Relaxed structures: CaPt2GeSi

Films of CaPt2GeSi with (100) faces were cut to different thicknesses. Each has the bulk's composition, and bare surfaces. Indices refer to the conventional cell of the ordered crystal (P4/nmm). The in-plane lattice was held at the bulk's, and all atoms relaxed.

CaPt2GeSi (P4/nmm), relaxed in r2SCAN+SOC:
{"group": "P4/nmm", "origin": 2, "cell": {"a": 4.262, "c": 9.911}, "sites": [["Ca", "2c", 0.25, 0.25, 0.7485], ["Ge", "2b", 0.25, 0.75, 0.5], ["Pt", "2a", 0.25, 0.75, 0], ["Pt", "2c", 0.25, 0.25, 0.3626], ["Si", "2c", 0.25, 0.25, 0.1249]]}

The (100) surface of CaPt2GeSi (P4/nmm), 6.4 Å film, relaxed in r2SCAN:
15
Lattice="4.2791 0 0 0 9.8698 0 0 0 17.2396" pbc="T T F"
Ge 2.14 4.858 6.288
Si 0 1.168 6.419
Pt 0 3.562 6.562
Ca 0 7.401 6.567
Pt 2.14 0.172 6.763
Ca 2.14 2.539 8.62
Ge 0 4.968 8.62
Pt 2.14 6.254 8.62
Si 2.14 8.58 8.62
Pt 0 9.808 8.62
Pt 2.14 0.172 10.477
Pt 0 3.562 10.678
Ca 0 7.401 10.672
Si 0 1.168 10.82
Ge 2.14 4.858 10.952

The (100) surface of CaPt2GeSi (P4/nmm), 6.4 Å film, relaxed in PBEsol:
15
Lattice="4.2396 0 0 0 9.9153 0 0 0 17.2396" pbc="T T F"
Ge 2.12 4.883 6.315
Si 0 1.186 6.429
Pt 0 3.569 6.57
Ca 0 7.45 6.605
Pt 2.12 0.171 6.773
Ca 2.12 2.537 8.62
Ge 0 4.977 8.62
Pt 2.12 6.285 8.62
Si 2.12 8.61 8.62
Pt 0 9.854 8.62
Pt 2.12 0.171 10.467
Ca 0 7.45 10.634
Pt 0 3.569 10.67
Si 0 1.186 10.81
Ge 2.12 4.883 10.925

The (100) surface of CaPt2GeSi (P4/nmm), 6.4 Å film, relaxed in r2SCAN+SOC:
15
Lattice="4.2619 0 0 0 9.9118 0 0 0 17.2396" pbc="T T F"
Ge 2.131 4.88 6.299
Si 0 1.176 6.429
Pt 0 3.58 6.561
Ca 0 7.439 6.572
Pt 2.131 0.169 6.77
Ca 2.131 2.547 8.62
Ge 0 4.984 8.62
Pt 2.131 6.28 8.62
Si 2.131 8.608 8.62
Pt 0 9.849 8.62
Pt 2.131 0.169 10.47
Pt 0 3.58 10.679
Ca 0 7.439 10.667
Si 0 1.176 10.81
Ge 2.131 4.88 10.94

The (100) surface of CaPt2GeSi (P4/nmm), 8.5 Å film, relaxed in r2SCAN:
20
Lattice="4.2791 0 0 0 9.8698 0 0 0 19.3594" pbc="T T F"
Ge 2.14 4.845 6.279
Si 0 1.104 6.384
Pt 0 3.51 6.526
Ca 0 7.412 6.56
Pt 2.14 0.15 6.781
Ca 2.14 2.53 8.577
Ge 0 4.931 8.576
Pt 2.14 6.254 8.585
Si 2.14 8.586 8.643
Pt 0 9.818 8.684
Pt 2.14 0.052 10.675
Si 0 1.284 10.716
Pt 0 3.616 10.775
Ge 2.14 4.939 10.784
Ca 0 7.34 10.782
Pt 0 9.72 12.578
Ca 2.14 2.458 12.8
Pt 2.14 6.36 12.833
Si 2.14 8.766 12.975
Ge 0 5.025 13.08

The (100) surface of CaPt2GeSi (P4/nmm), 8.5 Å film, relaxed in PBEsol:
20
Lattice="4.2396 0 0 0 9.9153 0 0 0 19.3594" pbc="T T F"
Ge 2.12 4.838 6.306
Si 0 1.111 6.458
Pt 0 3.509 6.51
Ca 0 7.476 6.634
Pt 2.12 0.133 6.838
Pt 2.12 6.235 8.543
Ca 2.12 2.531 8.591
Ge 0 4.905 8.582
Si 2.12 8.573 8.686
Pt 0 9.849 8.708
Pt 2.12 0.066 10.651
Si 0 1.342 10.674
Pt 0 3.68 10.817
Ge 2.12 5.01 10.778
Ca 0 7.384 10.768
Pt 0 9.782 12.521
Ca 2.12 2.439 12.725
Pt 2.12 6.407 12.849
Si 2.12 8.804 12.902
Ge 0 5.078 13.053

The (100) surface of CaPt2GeSi (P4/nmm), 8.5 Å film, relaxed in r2SCAN+SOC:
20
Lattice="4.2619 0 0 0 9.9118 0 0 0 19.3594" pbc="T T F"
Ge 2.131 4.86 6.281
Si 0 1.115 6.45
Pt 0 3.526 6.498
Ca 0 7.457 6.589
Pt 2.131 0.142 6.826
Ca 2.131 2.547 8.587
Ge 0 4.917 8.571
Pt 2.131 6.24 8.556
Si 2.131 8.58 8.67
Pt 0 9.85 8.705
Pt 2.131 0.061 10.655
Si 0 1.332 10.689
Pt 0 3.672 10.803
Ge 2.131 4.995 10.788
Ca 0 7.365 10.773
Pt 0 9.77 12.533
Ca 2.131 2.454 12.771
Pt 2.131 6.386 12.861
Si 2.131 8.797 12.91
Ge 0 5.052 13.078

The (100) surface of CaPt2GeSi (P4/nmm), 10.6 Å film, relaxed in r2SCAN:
25
Lattice="4.2791 0 0 0 9.8698 0 0 0 21.4792" pbc="T T F"
Ge 2.14 4.788 6.26
Pt 0 3.451 6.428
Si 0 1.058 6.503
Ca 0 7.561 6.588
Pt 2.14 0.108 6.879
Pt 2.14 6.228 8.431
Ge 0 4.924 8.462
Ca 2.14 2.546 8.627
Pt 0 0.006 8.777
Si 2.14 8.557 8.751
Pt 2.14 0.03 10.74
Si 0 1.415 10.74
Pt 0 3.789 10.74
Ge 2.14 5.078 10.74
Ca 0 7.315 10.74
Pt 0 0.006 12.702
Si 2.14 8.557 12.728
Ca 2.14 2.546 12.852
Ge 0 4.924 13.018
Pt 2.14 6.228 13.049
Pt 2.14 0.108 14.6
Ca 0 7.561 14.891
Si 0 1.058 14.976
Pt 0 3.451 15.051
Ge 2.14 4.788 15.22

The (100) surface of CaPt2GeSi (P4/nmm), 10.6 Å film, relaxed in PBEsol:
25
Lattice="4.2396 0 0 0 9.9153 0 0 0 21.4792" pbc="T T F"
Ge 2.12 4.799 6.299
Si 0 1.069 6.517
Pt 0 3.453 6.459
Ca 0 7.619 6.643
Pt 2.12 0.112 6.911
Pt 2.12 6.266 8.441
Ge 0 4.939 8.48
Ca 2.12 2.551 8.643
Pt 0 0.003 8.795
Si 2.12 8.589 8.773
Pt 2.12 0.042 10.74
Si 0 1.431 10.74
Pt 0 3.795 10.74
Ge 2.12 5.11 10.74
Ca 0 7.351 10.74
Pt 0 0.003 12.684
Si 2.12 8.589 12.706
Ca 2.12 2.551 12.837
Ge 0 4.939 12.999
Pt 2.12 6.266 13.039
Pt 2.12 0.112 14.568
Ca 0 7.619 14.837
Si 0 1.069 14.962
Pt 0 3.453 15.02
Ge 2.12 4.799 15.18

The (100) surface of CaPt2GeSi (P4/nmm), 10.6 Å film, relaxed in r2SCAN+SOC:
25
Lattice="4.2619 0 0 0 9.9118 0 0 0 21.4792" pbc="T T F"
Ge 2.131 4.81 6.271
Pt 0 3.466 6.443
Si 0 1.071 6.515
Ca 0 7.601 6.598
Pt 2.131 0.112 6.899
Pt 2.131 6.257 8.433
Ge 0 4.94 8.469
Ca 2.131 2.559 8.636
Pt 0 0 8.789
Si 2.131 8.583 8.757
Pt 2.131 0.027 10.74
Si 0 1.427 10.74
Pt 0 3.799 10.74
Ge 2.131 5.101 10.74
Ca 0 7.339 10.74
Pt 0 0 12.69
Si 2.131 8.583 12.722
Ca 2.131 2.559 12.843
Ge 0 4.94 13.01
Pt 2.131 6.257 13.046
Pt 2.131 0.112 14.581
Ca 0 7.601 14.881
Si 0 1.071 14.964
Pt 0 3.466 15.036
Ge 2.131 4.81 15.208

The (100) surface of CaPt2GeSi (P4/nmm), 12.7 Å film, relaxed in r2SCAN:
30
Lattice="4.2791 0 0 0 9.8698 0 0 0 23.599" pbc="T T F"
Ge 2.14 4.742 6.233
Pt 0 3.383 6.439
Si 0 0.999 6.515
Ca 0 7.548 6.567
Pt 2.14 0.048 6.908
Ge 0 4.909 8.41
Pt 2.14 6.226 8.395
Ca 2.14 2.496 8.622
Si 2.14 8.533 8.795
Pt 0 9.832 8.831
Pt 0 3.724 10.641
Ge 2.14 5.034 10.669
Si 0 1.373 10.798
Ca 0 7.278 10.778
Pt 2.14 9.852 10.808
Pt 0 0.018 12.791
Ca 2.14 2.592 12.821
Si 2.14 8.497 12.801
Ge 0 4.835 12.93
Pt 2.14 6.145 12.958
Pt 2.14 0.038 14.768
Si 0 1.337 14.804
Ca 0 7.374 14.977
Pt 0 3.644 15.204
Ge 2.14 4.96 15.189
Pt 0 9.822 16.691
Ca 2.14 2.322 17.032
Si 2.14 8.871 17.084
Pt 2.14 6.487 17.16
Ge 0 5.128 17.366

The (100) surface of CaPt2GeSi (P4/nmm), 12.7 Å film, relaxed in PBEsol:
30
Lattice="4.2396 0 0 0 9.9153 0 0 0 23.599" pbc="T T F"
Ge 2.12 4.739 6.283
Si 0 1.005 6.544
Pt 0 3.379 6.482
Ca 0 7.618 6.63
Pt 2.12 0.049 6.951
Ge 0 4.926 8.438
Pt 2.12 6.265 8.399
Ca 2.12 2.494 8.651
Si 2.12 8.564 8.83
Pt 0 9.873 8.861
Pt 0 3.734 10.656
Ge 2.12 5.063 10.664
Si 0 1.389 10.812
Ca 0 7.312 10.787
Pt 2.12 9.91 10.818
Pt 0 0.005 12.781
Ca 2.12 2.604 12.812
Si 2.12 8.527 12.787
Ge 0 4.852 12.935
Pt 2.12 6.181 12.943
Pt 2.12 0.042 14.738
Si 0 1.351 14.769
Ca 0 7.421 14.948
Pt 0 3.65 15.2
Ge 2.12 4.989 15.161
Pt 0 9.866 16.648
Ca 2.12 2.297 16.969
Pt 2.12 6.537 17.117
Si 2.12 8.911 17.055
Ge 0 5.176 17.316

The (100) surface of CaPt2GeSi (P4/nmm), 12.7 Å film, relaxed in r2SCAN+SOC:
30
Lattice="4.2619 0 0 0 9.9118 0 0 0 23.599" pbc="T T F"
Ge 2.131 4.758 6.251
Si 0 1.015 6.53
Pt 0 3.4 6.455
Ca 0 7.596 6.583
Pt 2.131 0.057 6.931
Ge 0 4.933 8.42
Pt 2.131 6.257 8.398
Ca 2.131 2.509 8.633
Si 2.131 8.564 8.805
Pt 0 9.878 8.845
Pt 0 3.739 10.649
Ge 2.131 5.053 10.666
Si 0 1.388 10.804
Ca 0 7.309 10.779
Pt 2.131 9.89 10.811
Pt 0 0.022 12.788
Ca 2.131 2.602 12.82
Si 2.131 8.524 12.795
Ge 0 4.859 12.933
Pt 2.131 6.173 12.95
Pt 2.131 0.034 14.754
Si 0 1.348 14.794
Ca 0 7.402 14.966
Pt 0 3.655 15.201
Ge 2.131 4.979 15.179
Pt 0 9.855 16.668
Ca 2.131 2.316 17.016
Pt 2.131 6.512 17.144
Si 2.131 8.897 17.069
Ge 0 5.154 17.347
